Relaxed structures: InGa2Al3N6

In InGa2Al3N6, every In atom was replaced by Sc, As, Y or Sb. Each began in the structure of InGa2Al3N6, and the atoms and the lattice relaxed within its symmetry.

AsGa2Al3N6 (Cm), held on the lattice of InGa2Al3N6, relaxed in PBEsol (ABINIT) (doubtful: a control may not isolate what it is meant to, or may not be quite as described):
{"group": "Cm", "cell": {"a": 5.552, "b": 9.603, "c": 5.171, "beta": 90.05}, "sites": [["Al", "2a", 0.3185, 0, 0.4986], ["Al", "4b", 0.1659, 0.1657, 0.9942], ["As", "2a", 0.1629, 0.5, 0.9211], ["Ga", "4b", 0.3447, 0.3248, 0.4957], ["N", "2a", 0.1621, 0.5, 0.5327], ["N", "2a", 0.2847, 0, 0.8588], ["N", "4b", 0.1727, 0.1627, 0.3592], ["N", "4b", 0.3527, 0.3125, 0.8703]]}
